Relaxed structures from a DFT study of vanadium (V, which isn't a vacancy) on Zr's site in Pb2ZrTiO6 (R3m)

They can include metastable forms and reference structures, such as a clean host or a free molecule. Learned potentials proposed many of the starting structures, and made any amorphous part.

A periodic cell (O36Pb12Ti6VZr5, charge +1), relaxed in r2SCAN:
60
Lattice="5.7339 -6.621 -4.7477 -2.867 8.2762 -4.7477 5.7339 6.621 4.7477" pbc="T T T"
O 4.405 2.503 -7.761
Ti 2.793 1.611 -6.19
O 5.73 -1.656 -5.315
O 4.312 0.842 -5.335
O 2.889 3.303 -5.316
O 1.436 5.815 -5.308
O 4.32 5.758 -5.329
O 7.127 5.756 -5.319
Pb 2.89 -1.67 -4.762
Pb -0.002 3.343 -4.753
Pb 5.742 3.332 -4.818
Zr 5.765 0.009 -3.879
Zr 2.866 4.976 -3.894
Zr 8.598 5.01 -3.906
O 1.34 9.134 -3.005
O 7.248 -0.988 -2.884
O 4.225 -0.854 -2.856
O 5.745 1.763 -2.853
O 1.338 4.096 -2.866
O 2.836 6.77 -2.892
O 8.632 6.773 -2.884
O 4.133 9.116 -2.863
O 7.33 9.098 -2.864
O 7.095 4.126 -2.84
O 4.395 4.15 -2.839
Pb 8.629 1.875 -2.452
Pb 5.743 6.42 -2.454
Pb 5.729 -3.281 -2.446
Pb 2.864 1.642 -2.372
Pb -0.003 6.615 -2.43
Ti 2.875 -1.613 -1.482
Ti 8.596 -1.561 -1.463
Ti 0.035 3.293 -1.473
Ti 5.705 3.26 -1.468
Ti 2.94 8.226 -1.461
O 1.418 7.466 -0.597
O 2.823 9.92 -0.567
O 8.586 -0.011 -0.513
O 2.863 0.057 -0.537
O 4.275 2.444 -0.533
O 1.452 2.463 -0.536
O 7.168 2.493 -0.541
O 10.03 2.49 -0.542
O 5.713 4.958 -0.55
O 4.288 7.441 -0.523
O 7.17 7.428 -0.52
O 4.319 12.414 -0.548
Pb 5.691 0.043 -0.076
Pb 0.064 0.07 -0.062
Pb 2.851 4.844 -0.068
V 2.875 1.617 0.939
Zr 8.609 1.646 0.923
Zr 5.706 6.581 0.917
O 2.861 3.169 1.716
O 8.608 3.414 1.895
O 4.199 5.625 1.884
O 7.239 5.737 1.914
O 5.714 8.352 1.908
O 4.332 10.661 1.878
Pb 5.766 3.305 2.306

A periodic cell (O36Pb12Ti6VZr5, charge -1, atomic moments summing to 1.8 μB), relaxed in r2SCAN:
60
Lattice="5.7339 -6.621 -4.7477 -2.867 8.2762 -4.7477 5.7339 6.621 4.7477" pbc="T T T"
O 4.209 2.424 -7.591
Ti 2.897 1.675 -6.244
O 4.278 0.8 -5.289
O 2.808 3.296 -5.266
O 4.3 5.729 -5.308
O 7.096 5.718 -5.304
O 5.725 -1.729 -5.228
O 1.36 5.82 -5.214
Pb 5.832 3.396 -4.853
Pb 2.872 -1.619 -4.779
Pb 0.117 3.293 -4.777
Zr 5.755 0.005 -3.887
Zr 2.891 4.986 -3.873
Zr 8.663 5 -3.914
O 7.228 -0.949 -2.854
O 7.117 4.083 -2.894
O 8.519 6.706 -2.856
O 2.83 6.751 -2.867
O 1.358 8.998 -2.937
O 4.135 9.135 -2.87
O 4.186 -0.828 -2.834
O 5.74 1.741 -2.842
O 1.366 4.058 -2.833
O 4.388 4.1 -2.839
O 7.216 9.051 -2.828
Pb 6.051 -3.397 -2.533
Pb 8.606 1.867 -2.458
Pb 5.921 6.552 -2.459
Pb 0.089 6.95 -2.534
Pb 2.807 1.598 -2.418
Ti 2.92 -1.664 -1.501
Ti 8.602 -1.59 -1.471
Ti 0.025 3.342 -1.491
Ti 5.686 3.273 -1.512
Ti 2.925 8.248 -1.494
O 10.019 2.442 -0.569
O 7.171 2.482 -0.576
O 5.754 4.97 -0.577
O 1.415 7.456 -0.564
O 2.781 9.925 -0.587
O 4.26 12.411 -0.59
O 2.778 0.018 -0.53
O 8.553 -0.044 -0.499
O 1.402 2.424 -0.519
O 4.321 2.479 -0.499
O 7.161 7.434 -0.548
O 4.289 7.494 -0.529
Pb 0.154 0.111 -0.053
Pb 5.673 0.104 -0.028
Pb 2.867 4.818 -0.004
V 2.888 1.645 0.802
Zr 8.625 1.668 0.884
Zr 5.704 6.59 0.874
O 2.734 3.282 1.8
O 8.538 3.43 1.88
O 4.207 5.653 1.898
O 7.236 5.768 1.884
O 5.777 8.34 1.884
O 4.338 10.609 1.879
Pb 5.755 3.289 2.282

A periodic cell (O36Pb12Ti6VZr5, charge -3), relaxed in r2SCAN:
60
Lattice="5.7339 -6.621 -4.7477 -2.867 8.2762 -4.7477 5.7339 6.621 4.7477" pbc="T T T"
O 4.296 2.406 -7.579
Ti 2.925 1.686 -6.318
O 5.736 -1.671 -5.281
O 4.282 0.776 -5.289
O 2.875 3.309 -5.317
O 4.311 5.72 -5.298
O 7.137 5.695 -5.322
O 1.415 5.752 -5.295
Pb 2.864 -1.633 -4.768
Pb 5.74 3.392 -4.789
Zr 5.731 -0.002 -3.903
Zr 2.846 4.977 -3.903
Zr 8.611 4.976 -3.905
O 7.228 -0.933 -2.87
O 1.381 4.013 -2.857
O 7.088 4.067 -2.886
O 2.788 6.708 -2.87
O 8.601 6.719 -2.886
O 4.209 9.032 -2.893
O 7.264 9.077 -2.894
O 4.222 -0.872 -2.834
O 5.679 1.728 -2.836
O 4.342 4.07 -2.841
O 1.455 9.069 -2.822
Pb 5.796 -3.326 -2.459
Pb -0.002 6.826 -2.471
Pb 2.841 1.651 -2.384
Pb 8.611 1.696 -2.417
Pb 5.76 6.681 -2.405
Ti 8.576 -1.688 -1.564
Ti 2.808 8.288 -1.564
Ti 2.851 -1.651 -1.523
Ti 0.04 3.312 -1.505
Ti 5.677 3.281 -1.517
O 8.618 -0.018 -0.597
O 7.172 2.439 -0.582
O 9.994 2.468 -0.588
O 5.744 4.959 -0.564
O 4.305 7.428 -0.582
O 7.141 7.438 -0.589
O 2.877 9.938 -0.577
O 2.877 0.033 -0.489
O 1.4 2.447 -0.477
O 4.302 2.451 -0.464
O 1.409 7.444 -0.53
O 4.287 12.424 -0.548
Pb 0.126 0.101 -0.035
Pb 5.579 0.107 -0.035
Pb 2.846 4.848 -0.032
Pb 5.706 9.927 -0.032
V 2.851 1.646 0.791
Zr 8.586 1.643 0.839
Zr 5.716 6.611 0.837
O 2.858 3.311 1.832
O 8.593 3.412 1.848
O 4.222 5.672 1.852
O 7.271 5.809 1.879
O 5.726 8.341 1.891
O 4.375 10.679 1.852
Pb 5.531 3.231 2.263

A periodic cell (O36Pb12Ti6VZr5, charge -3, atomic moments summing to 1.8 μB), relaxed in r2SCAN:
60
Lattice="5.7339 -6.621 -4.7477 -2.867 8.2762 -4.7477 5.7339 6.621 4.7477" pbc="T T T"
O 4.234 2.407 -7.576
Ti 2.883 1.673 -6.268
O 4.263 0.777 -5.302
O 2.881 3.285 -5.285
O 7.131 5.647 -5.289
O 4.292 5.708 -5.268
O 5.735 -1.708 -5.245
O 1.34 5.745 -5.221
Pb 2.868 -1.598 -4.753
Pb 5.762 3.455 -4.821
Zr 5.746 0.01 -3.908
Zr 2.846 4.985 -3.9
Zr 8.62 5.003 -3.886
O 7.14 4.007 -2.869
O 4.381 4.089 -2.851
O 8.586 6.722 -2.869
O 4.234 9.04 -2.876
O 7.249 9.058 -2.855
O 4.202 -0.871 -2.841
O 7.216 -0.89 -2.848
O 5.675 1.721 -2.832
O 1.381 4.003 -2.837
O 2.863 6.698 -2.848
O 1.483 9.011 -2.841
Pb 0.05 6.993 -2.55
Pb 6.08 -3.384 -2.542
Pb 2.872 1.64 -2.385
Pb 8.584 1.788 -2.442
Pb 5.693 6.695 -2.422
Ti 2.905 -1.663 -1.518
Ti 8.595 -1.611 -1.518
Ti 0.038 3.341 -1.505
Ti 5.692 3.305 -1.536
Ti 2.847 8.292 -1.54
O 7.154 2.42 -0.57
O 9.996 2.481 -0.589
O 5.766 4.971 -0.58
O 4.327 7.43 -0.566
O 7.164 7.441 -0.578
O 2.899 9.928 -0.559
O 4.241 12.42 -0.595
O 2.853 -0.051 -0.515
O 8.606 -0.009 -0.532
O 1.372 2.438 -0.515
O 4.313 2.488 -0.512
O 1.416 7.458 -0.527
Pb 0.138 0.088 -0.033
Pb 5.68 0.16 -0.024
Pb 2.87 4.822 0.021
Pb 5.725 9.933 -0.022
V 2.867 1.635 0.742
Zr 8.625 1.671 0.862
Zr 5.714 6.62 0.856
O 2.75 3.368 1.885
O 8.533 3.415 1.867
O 4.267 5.644 1.883
O 7.258 5.788 1.871
O 5.714 8.345 1.892
O 4.379 10.664 1.862
Pb 5.662 3.302 2.309

A periodic cell (O36Pb12Ti6VZr5, charge -2, atomic moments summing to 2.7 μB), relaxed in r2SCAN:
60
Lattice="5.7339 -6.621 -4.7477 -2.867 8.2762 -4.7477 5.7339 6.621 4.7477" pbc="T T T"
O 4.206 2.435 -7.579
Ti 2.909 1.682 -6.26
O 4.282 0.826 -5.292
O 2.817 3.298 -5.274
O 4.295 5.741 -5.3
O 7.114 5.727 -5.296
O 5.709 -1.713 -5.221
O 1.368 5.778 -5.23
Pb 2.874 -1.633 -4.758
Pb 0.102 3.288 -4.78
Pb 5.831 3.392 -4.807
Zr 5.737 0.001 -3.896
Zr 2.88 4.981 -3.874
Zr 8.673 4.992 -3.899
O 7.114 4.089 -2.89
O 2.841 6.723 -2.856
O 8.54 6.713 -2.864
O 1.45 8.995 -2.857
O 7.223 9.049 -2.854
O 4.163 9.113 -2.864
O 7.224 -0.902 -2.849
O 4.2 -0.829 -2.833
O 5.74 1.747 -2.849
O 1.366 4.059 -2.838
O 4.386 4.1 -2.839
Pb 0.102 7 -2.571
Pb 6.051 -3.386 -2.54
Pb 5.887 6.593 -2.458
Pb 2.788 1.546 -2.41
Pb 8.593 1.784 -2.447
Ti 2.898 -1.679 -1.508
Ti 8.601 -1.631 -1.503
Ti 0.027 3.344 -1.496
Ti 5.676 3.276 -1.521
Ti 2.896 8.262 -1.511
O 10.016 2.434 -0.583
O 7.185 2.476 -0.588
O 5.766 4.977 -0.577
O 7.158 7.445 -0.57
O 1.416 7.455 -0.558
O 2.79 9.93 -0.575
O 4.262 12.392 -0.598
O 2.833 -0.044 -0.519
O 8.585 -0.033 -0.534
O 1.387 2.476 -0.511
O 4.333 2.491 -0.492
O 4.294 7.479 -0.545
Pb 0.088 0.102 -0.03
Pb 5.625 0.097 -0.014
Pb 2.846 4.804 0.013
V 2.854 1.653 0.739
Zr 8.605 1.654 0.872
Zr 5.709 6.602 0.861
O 2.782 3.379 1.897
O 8.574 3.426 1.851
O 4.228 5.685 1.902
O 7.258 5.793 1.875
O 5.799 8.343 1.885
O 4.354 10.625 1.88
Pb 5.613 3.218 2.283

A periodic cell (O36Pb12Ti6VZr5, atomic moments summing to 0.9 μB), relaxed in r2SCAN:
60
Lattice="5.7339 -6.621 -4.7477 -2.867 8.2762 -4.7477 5.7339 6.621 4.7477" pbc="T T T"
O 4.272 2.555 -7.692
Ti 2.836 1.628 -6.214
O 5.697 -1.646 -5.307
O 4.309 0.844 -5.322
O 2.863 3.308 -5.285
O 7.097 5.75 -5.297
O 4.286 5.798 -5.306
O 1.363 5.848 -5.215
Pb 2.865 -1.64 -4.761
Pb 0.033 3.334 -4.766
Pb 5.795 3.317 -4.835
Zr 5.762 -0.008 -3.872
Zr 2.875 4.961 -3.898
Zr 8.612 5.01 -3.914
O 1.349 9.101 -2.962
O 7.235 -0.932 -2.861
O 1.324 4.119 -2.85
O 7.089 4.123 -2.854
O 8.615 6.746 -2.864
O 2.843 6.771 -2.89
O 4.13 9.134 -2.876
O 4.171 -0.79 -2.836
O 5.728 1.764 -2.848
O 4.392 4.152 -2.825
O 7.267 9.076 -2.824
Pb 6.056 -3.476 -2.557
Pb 5.799 6.439 -2.464
Pb 2.837 1.578 -2.385
Pb 8.62 1.86 -2.44
Pb 0.033 6.668 -2.444
Ti 2.922 -1.652 -1.483
Ti 8.612 -1.583 -1.472
Ti 0.021 3.321 -1.49
Ti 5.689 3.258 -1.48
Ti 2.94 8.236 -1.479
O 7.146 2.494 -0.552
O 10.003 2.49 -0.555
O 5.723 4.97 -0.553
O 1.401 7.492 -0.593
O 2.802 9.927 -0.585
O 4.275 12.418 -0.572
O 8.513 -0.01 -0.51
O 2.769 0.057 -0.512
O 1.401 2.487 -0.536
O 4.251 2.494 -0.495
O 7.189 7.424 -0.528
O 4.298 7.486 -0.53
Pb 5.828 -0.035 -0.089
Pb 0.197 0.085 -0.05
Pb 2.878 4.768 -0.031
V 2.967 1.586 0.892
Zr 8.644 1.661 0.917
Zr 5.695 6.599 0.901
O 2.748 3.26 1.777
O 8.531 3.437 1.901
O 4.198 5.663 1.901
O 7.22 5.778 1.907
O 5.731 8.369 1.89
O 4.327 10.649 1.862
Pb 5.804 3.319 2.283

A periodic cell (O36Pb12Ti6VZr5, charge -1, atomic moments summing to 1.8 μB), relaxed in r2SCAN:
60
Lattice="5.7339 -6.621 -4.7477 -2.867 8.2762 -4.7477 5.7339 6.621 4.7477" pbc="T T T"
O 4.214 2.434 -7.581
Ti 2.936 1.715 -6.277
O 4.267 0.827 -5.277
O 2.762 3.329 -5.278
O 1.415 5.844 -5.265
O 4.303 5.759 -5.292
O 7.114 5.75 -5.31
O 5.7 -1.727 -5.212
Pb 5.862 3.414 -4.869
Pb 2.945 -1.618 -4.77
Pb 0.184 3.253 -4.818
Zr 5.771 0.042 -3.896
Zr 2.9 5.012 -3.857
Zr 8.698 4.99 -3.904
O 7.232 -0.936 -2.861
O 7.062 4.163 -2.899
O 1.346 9.036 -2.942
O 7.215 9.043 -2.851
O 4.222 -0.809 -2.83
O 5.737 1.768 -2.841
O 1.353 4.065 -2.848
O 4.339 4.074 -2.823
O 8.504 6.707 -2.843
O 2.787 6.769 -2.843
O 4.136 9.144 -2.844
Pb 0.111 6.99 -2.559
Pb 5.886 -3.251 -2.477
Pb 8.741 1.791 -2.458
Pb 6.012 6.585 -2.496
Pb 2.939 1.699 -2.405
Ti 2.887 -1.627 -1.492
Ti 8.597 -1.594 -1.483
Ti 5.745 3.315 -1.513
Ti 0.05 3.359 -1.495
Ti 2.945 8.257 -1.483
O 10.067 2.403 -0.556
O 7.202 2.524 -0.576
O 5.736 4.99 -0.579
O 1.396 7.484 -0.572
O 7.132 7.491 -0.553
O 2.734 9.949 -0.573
O 4.289 12.406 -0.575
O 2.814 0.019 -0.516
O 8.577 -0.021 -0.531
O 1.435 2.441 -0.521
O 4.34 2.486 -0.509
O 4.251 7.51 -0.477
Pb 0.113 0.186 -0.074
Pb 5.609 0.146 -0.028
Pb 2.906 4.844 0.009
V 2.855 1.703 0.814
Zr 8.596 1.682 0.885
Zr 5.765 6.597 0.865
O 2.81 3.321 1.825
O 8.655 3.433 1.867
O 4.228 5.693 1.896
O 7.259 5.739 1.889
O 5.736 8.341 1.897
O 4.316 10.613 1.935
Pb 5.632 3.289 2.286

A periodic cell (O78Pb26Ti13VZr12, charge +1), relaxed in r2SCAN:
130
Lattice="11.4679 -3.3105 4.7477 8.6009 1.6552 -9.4954 2.867 8.2762 9.4954" pbc="T T T"
O 9.978 2.397 -7.649
Ti 8.613 1.669 -6.274
O 7.155 0.845 -5.368
O 8.621 3.315 -5.366
O 10.024 0.795 -5.349
O 12.91 0.817 -5.334
Pb 11.46 3.334 -4.793
Zr 11.475 -0.01 -3.895
Zr 17.214 0.037 -3.935
Zr 8.598 4.968 -3.902
O 13.003 -0.9 -2.911
O 15.728 -0.911 -2.914
O 18.719 -0.911 -2.931
O 11.47 1.744 -2.897
O 5.705 1.751 -2.89
O 17.207 1.755 -2.897
O 7.072 4.097 -2.901
O 10.124 4.089 -2.907
O 12.827 4.082 -2.918
Pb 14.355 1.695 -2.458
Pb 11.495 6.601 -2.472
Pb 8.62 1.645 -2.406
Ti 14.321 -1.646 -1.525
Ti 5.774 3.292 -1.509
Ti 11.45 3.279 -1.522
Ti 17.208 3.319 -1.535
O 2.893 0 -0.599
O 8.606 0.043 -0.59
O 14.331 0.008 -0.606
O 4.32 2.464 -0.596
O 7.213 2.468 -0.596
O 10.007 2.464 -0.594
O 12.904 2.483 -0.608
O 15.772 2.477 -0.59
O 18.647 2.48 -0.607
O 11.469 4.958 -0.616
O 17.216 4.975 -0.592
O 12.91 7.443 -0.596
O 10.044 7.452 -0.6
Pb 5.822 0.016 -0.114
Pb 11.427 0.027 -0.11
Pb 17.181 0.038 -0.06
Pb 8.602 4.858 -0.123
Pb 14.342 4.962 -0.063
Zr 11.427 6.579 0.84
Zr 2.912 1.622 0.874
V 8.613 1.639 0.885
Zr 14.321 1.646 0.862
O 7.279 0.877 1.677
O 9.946 0.878 1.677
O 8.613 3.184 1.67
O 11.397 -1.495 1.819
O 4.499 0.815 1.832
O 12.727 0.82 1.823
O 2.886 3.392 1.846
O 14.339 3.417 1.841
O 20.072 3.41 1.845
O 7.271 5.616 1.82
O 9.941 5.614 1.816
O 18.721 5.749 1.842
O 12.997 5.777 1.84
O 11.491 8.341 1.84
O 15.831 0.765 1.856
O 15.688 5.766 1.859
Pb 8.589 8.474 2.247
Pb 8.612 -1.68 2.26
Pb 14.487 -1.718 2.271
Pb 5.745 3.293 2.272
Pb 11.459 3.288 2.275
Pb 17.21 3.306 2.285
Pb 14.179 8.161 2.25
Ti 5.669 -0.055 3.241
Ti 11.557 -0.051 3.246
Ti 14.344 4.939 3.227
Ti 8.604 5.043 3.235
Ti 20.077 4.959 3.216
O 7.193 -0.803 4.115
O 10.032 -0.803 4.109
O 5.788 1.641 4.118
O 11.432 1.643 4.113
O 17.207 1.646 4.146
O 4.312 4.13 4.136
O 7.202 4.087 4.109
O 10.018 4.094 4.108
O 12.894 4.125 4.131
O 18.636 4.134 4.147
O 20.069 6.62 4.138
O 12.914 -0.83 4.177
O 15.775 4.13 4.162
O 8.604 6.606 4.166
O 14.312 6.61 4.151
Pb 8.602 1.672 4.645
Pb 14.376 1.649 4.702
Pb 5.699 6.642 4.701
Pb 11.502 6.616 4.7
Pb 17.226 6.57 4.695
Zr 5.751 3.305 5.579
Zr 11.462 3.302 5.582
Zr 17.242 3.284 5.61
Zr 8.624 8.285 5.582
O 7.257 2.434 6.605
O 9.952 2.433 6.598
O 12.988 2.42 6.582
O 15.692 2.431 6.586
O 17.242 5.04 6.6
O 5.745 5.074 6.574
O 11.47 5.062 6.583
O 4.379 7.413 6.6
O 10.13 7.411 6.598
O 12.828 7.392 6.604
O 7.073 7.451 6.589
Pb 11.472 0.027 7.026
Pb 14.323 4.944 7.033
Pb 8.622 4.953 7.039
Ti 14.342 1.652 7.966
Ti 5.743 6.616 7.973
Ti 11.473 6.648 7.98
O 12.911 0.821 8.892
O 14.347 3.312 8.899
O 7.181 5.793 8.886
O 10.039 5.808 8.89
O 12.905 5.799 8.891
O 15.773 5.795 8.9
O 18.647 5.813 8.892
Pb 11.465 3.319 9.432
Pb 2.885 8.229 9.436
Zr 8.602 4.985 10.356
Zr 14.333 4.988 10.354
O 12.812 4.106 11.338
O 8.699 6.779 11.314

A periodic cell (O78Pb26Ti13VZr12, charge -1, atomic moments summing to 1.8 μB), relaxed in r2SCAN:
130
Lattice="11.4679 -3.3105 4.7477 8.6009 1.6552 -9.4954 2.867 8.2762 9.4954" pbc="T T T"
O 9.954 2.442 -7.626
Ti 8.634 1.661 -6.247
O 7.172 0.835 -5.326
O 10.038 0.824 -5.308
O 12.907 0.84 -5.313
O 15.775 0.831 -5.306
O 8.61 3.317 -5.324
Pb 11.526 3.319 -4.768
Zr 11.496 0.005 -3.866
Zr 17.225 0.027 -3.889
Zr 8.621 4.956 -3.866
O 13.014 -0.873 -2.87
O 15.714 -0.881 -2.869
O 18.72 -0.881 -2.872
O 5.75 1.748 -2.862
O 11.485 1.755 -2.86
O 17.21 1.767 -2.865
O 7.094 4.079 -2.853
O 10.14 4.084 -2.862
O 12.845 4.081 -2.875
Pb 8.614 1.646 -2.375
Pb 14.359 1.695 -2.43
Pb 11.463 6.635 -2.433
Ti 14.337 -1.637 -1.491
Ti 5.764 3.319 -1.489
Ti 11.472 3.306 -1.486
Ti 17.217 3.317 -1.504
O 2.834 0.015 -0.573
O 14.362 0.003 -0.561
O 4.306 2.465 -0.571
O 12.926 2.477 -0.573
O 15.781 2.483 -0.562
O 18.644 2.488 -0.561
O 11.486 4.975 -0.574
O 17.207 4.977 -0.574
O 10.057 7.453 -0.575
O 12.901 7.458 -0.57
O 8.571 0.027 -0.523
O 7.171 2.442 -0.523
O 10.067 2.492 -0.518
Pb 17.214 0.015 -0.029
Pb 5.883 0.081 -0.024
Pb 11.397 0.103 -0.026
Pb 8.65 4.861 -0.029
Pb 14.36 4.993 -0.031
V 8.638 1.675 0.804
Zr 2.905 1.666 0.891
Zr 14.35 1.667 0.886
Zr 11.478 6.624 0.877
O 9.998 0.757 1.817
O 8.524 3.312 1.814
O 11.45 -1.523 1.876
O 15.842 0.746 1.892
O 4.385 0.777 1.894
O 7.112 0.787 1.893
O 12.773 0.827 1.864
O 2.841 3.43 1.876
O 14.344 3.419 1.872
O 20.091 3.394 1.866
O 7.268 5.703 1.875
O 9.966 5.681 1.862
O 12.996 5.75 1.871
O 18.704 5.688 1.88
O 15.694 5.761 1.873
O 11.446 8.377 1.874
Pb 8.658 -1.331 2.22
Pb 6.05 3.204 2.217
Pb 14.398 -1.653 2.322
Pb 11.444 3.306 2.294
Pb 17.272 3.386 2.316
Pb 14.441 8.289 2.31
Pb 8.627 8.39 2.289
Ti 5.774 0.026 3.238
Ti 11.506 0.014 3.243
Ti 8.623 5.005 3.242
Ti 14.346 4.968 3.245
Ti 20.094 5.013 3.259
O 10.028 4.111 4.149
O 10.033 -0.799 4.169
O 12.9 -0.794 4.175
O 17.212 1.634 4.202
O 5.747 1.664 4.188
O 11.433 1.674 4.154
O 7.195 4.121 4.169
O 12.899 4.145 4.163
O 15.779 4.133 4.175
O 18.635 4.134 4.171
O 4.283 4.177 4.232
O 8.626 6.607 4.183
O 14.342 6.624 4.183
O 20.075 6.587 4.239
Pb 8.649 1.7 4.697
Pb 14.367 1.686 4.736
Pb 5.712 6.633 4.726
Pb 17.255 6.642 4.719
Pb 11.504 6.665 4.726
Zr 5.751 3.327 5.61
Zr 11.478 3.339 5.622
Zr 17.241 3.311 5.628
Zr 8.611 8.285 5.619
O 7.261 2.447 6.634
O 9.957 2.451 6.621
O 12.979 2.452 6.606
O 15.668 2.489 6.623
O 5.76 5.081 6.617
O 11.467 5.094 6.622
O 17.228 5.063 6.623
O 4.38 7.401 6.614
O 7.081 7.424 6.625
O 10.137 7.437 6.627
O 12.817 7.437 6.638
Pb 11.517 0.023 7.068
Pb 14.382 4.926 7.069
Pb 8.591 4.967 7.077
Ti 14.388 1.642 7.999
Ti 5.744 6.637 8.004
Ti 11.484 6.642 8.002
O 12.898 0.838 8.92
O 14.32 3.336 8.917
O 7.155 5.777 8.927
O 10.026 5.819 8.926
O 12.901 5.824 8.935
O 15.787 5.774 8.923
O 18.658 5.805 8.923
Pb 11.51 3.284 9.476
Pb 2.884 8.272 9.469
Zr 8.64 4.988 10.378
Zr 14.33 4.997 10.38
O 12.828 4.077 11.37
O 8.581 6.722 11.389

A periodic cell (O78Pb26Ti13VZr12, charge -2, atomic moments summing to 2.7 μB), relaxed in r2SCAN:
130
Lattice="11.4679 -3.3105 4.7477 8.6009 1.6552 -9.4954 2.867 8.2762 9.4954" pbc="T T T"
O 9.96 2.429 -7.627
Ti 8.62 1.646 -6.253
O 7.176 0.827 -5.323
O 10.04 0.821 -5.321
O 12.903 0.84 -5.321
O 15.785 0.831 -5.315
O 8.612 3.306 -5.329
Pb 11.513 3.295 -4.771
Zr 11.487 -0.009 -3.876
Zr 17.216 -0.003 -3.888
Zr 8.616 4.947 -3.872
O 13.002 -0.882 -2.87
O 15.696 -0.882 -2.877
O 18.729 -0.877 -2.876
O 5.765 1.742 -2.864
O 11.464 1.738 -2.863
O 17.215 1.754 -2.877
O 7.098 4.069 -2.86
O 10.123 4.063 -2.863
O 12.837 4.06 -2.882
Pb 8.595 1.626 -2.368
Pb 14.344 1.674 -2.431
Pb 11.445 6.626 -2.427
Ti 14.335 -1.65 -1.495
Ti 5.76 3.303 -1.495
Ti 11.459 3.293 -1.492
Ti 17.214 3.3 -1.502
O 2.851 0.002 -0.578
O 14.359 -0.008 -0.569
O 4.299 2.462 -0.572
O 12.924 2.46 -0.579
O 15.78 2.466 -0.577
O 18.645 2.476 -0.569
O 11.477 4.968 -0.575
O 17.197 4.963 -0.578
O 10.052 7.443 -0.584
O 12.905 7.453 -0.577
O 8.613 -0.033 -0.503
O 7.148 2.486 -0.506
O 10.074 2.486 -0.502
Pb 17.197 -0.012 -0.023
Pb 5.846 0.068 -0.014
Pb 11.364 0.084 -0.006
Pb 8.632 4.841 -0.008
Pb 14.358 4.982 -0.023
V 8.618 1.659 0.754
Zr 2.892 1.661 0.878
Zr 14.339 1.661 0.881
Zr 11.481 6.613 0.871
O 11.49 -1.558 1.877
O 10.092 0.748 1.906
O 15.843 0.742 1.871
O 4.397 0.775 1.873
O 7.11 0.784 1.904
O 12.804 0.808 1.88
O 2.846 3.417 1.872
O 8.576 3.39 1.906
O 14.368 3.416 1.865
O 20.097 3.384 1.862
O 7.266 5.745 1.878
O 9.971 5.715 1.871
O 18.716 5.688 1.869
O 13.012 5.757 1.862
O 15.703 5.759 1.867
O 11.46 8.371 1.869
Pb 8.647 -1.304 2.219
Pb 6.056 3.169 2.225
Pb 14.341 -1.647 2.329
Pb 11.311 3.216 2.278
Pb 17.242 3.359 2.319
Pb 8.616 8.287 2.308
Pb 14.42 8.278 2.312
Ti 5.777 0.017 3.225
Ti 11.469 0.016 3.229
Ti 8.619 4.944 3.226
Ti 14.321 4.952 3.244
Ti 20.085 5.006 3.254
O 10.039 -0.833 4.183
O 12.912 -0.822 4.174
O 5.749 1.661 4.176
O 11.453 1.659 4.186
O 17.195 1.657 4.183
O 7.18 4.13 4.188
O 10.043 4.12 4.18
O 12.908 4.135 4.174
O 15.776 4.143 4.167
O 18.63 4.137 4.161
O 4.287 4.154 4.224
O 8.633 6.618 4.179
O 14.334 6.624 4.173
O 20.072 6.58 4.225
Pb 8.632 1.666 4.717
Pb 14.356 1.662 4.727
Pb 5.73 6.611 4.721
Pb 11.483 6.627 4.72
Pb 17.238 6.617 4.718
Zr 5.74 3.312 5.613
Zr 11.487 3.318 5.624
Zr 17.225 3.296 5.618
Zr 8.609 8.264 5.618
O 7.26 2.428 6.622
O 9.953 2.443 6.624
O 12.987 2.44 6.619
O 15.668 2.47 6.619
O 5.76 5.062 6.623
O 11.466 5.077 6.613
O 17.223 5.064 6.606
O 4.392 7.384 6.609
O 7.087 7.404 6.624
O 10.14 7.428 6.641
O 12.815 7.426 6.633
Pb 11.507 -0.001 7.065
Pb 14.367 4.909 7.069
Pb 8.603 4.95 7.077
Ti 14.39 1.621 7.997
Ti 5.747 6.621 7.999
Ti 11.487 6.631 8.004
O 12.905 0.819 8.914
O 14.336 3.308 8.914
O 7.167 5.778 8.926
O 10.03 5.791 8.921
O 12.924 5.784 8.925
O 15.795 5.753 8.916
O 18.658 5.798 8.919
Pb 11.505 3.28 9.478
Zr 8.639 4.976 10.375
Zr 14.335 4.975 10.375
O 12.835 4.054 11.365
O 8.607 6.72 11.376
Pb 14.348 4.97 14.213
